Computed properties of ZrWMo2N4 (P2/m)

The starting structure is that of MoN (P6_3/mmc), with 1/4 of the Mo replaced by Zr and 1/4 of the Mo replaced by W in one ordered arrangement.

VASP relaxed the cell in r2SCAN, with PBE PAW potentials (N, Zr_sv, Mo_sv, W_sv), a 520 eV cutoff, Gaussian smearing of 0.1 eV. A copy was also relaxed with PBEsol (Quantum ESPRESSO) and the machine-learned potential PET-MAD-S 1.6.

Computing times, on virtual CPUs of a shared server
Method | k-points | One run
r2SCAN (VASP) | 7×12×6 | not given
r2SCAN (GPAW) | 7×12×6 | 6.5 min on 8 CPUs
PBEsol (Quantum ESPRESSO) | 7×12×6 | not given
LAK (VASP) | 7×12×6 | not given
PET-MAD-S 1.6 | n/a | under 1 s on 1 CPU
One run is the wall time to compute the 8-atom cell from scratch, at fixed geometry with those k-points, plus any analysis of its bands, orbitals and charges, which differs between methods.

A machine-learned potential finds that this structure, once disturbed, distorts and gains at least 9 meV per atom. The density of states is a broadened average over interpolated bands, and can be 20% or more from the value at the Fermi level itself. The k-mesh alone can make changes of about 3% in the density of states, so its trend here is hardly resolved.

Formation energy (eV/atom): r2SCAN gives −0.737, PBEsol gives −0.837, PET-MAD-S 1.6 gives −0.736
Volume per atom (Å³): r2SCAN gives 10.55, PBEsol gives 10.33, PET-MAD-S 1.6 gives 10.57
Bulk modulus (GPa): PET-MAD-S 1.6 gives 289
Density of states at E_F (states/eV per atom): r2SCAN gives 0.45, PBEsol gives 0.44

It has no band gap in r2SCAN, and the states at the Fermi level are mainly Mo d.

At 0 K, PET-MAD-S 1.6 finds it unstable, with imaginary vibration at the zone centre (down to 246i cm⁻¹).

data_ZrWMo2N4
_symmetry_space_group_name_H-M 'P2/m'
_symmetry_Int_Tables_number 10
_cell_length_a 4.999
_cell_length_b 2.925
_cell_length_c 5.775
_cell_angle_alpha 90
_cell_angle_beta 90.15
_cell_angle_gamma 90
loop_
_atom_site_label
_atom_site_fract_x
_atom_site_fract_y
_atom_site_fract_z
N1 0.1568 0.5 0.7581
N2 0.3286 0 0.2403
Zr1 0.5 0.5 0.5
Mo1 0 0 0.5
Mo2 0.5 0.5 0
W1 0 0 0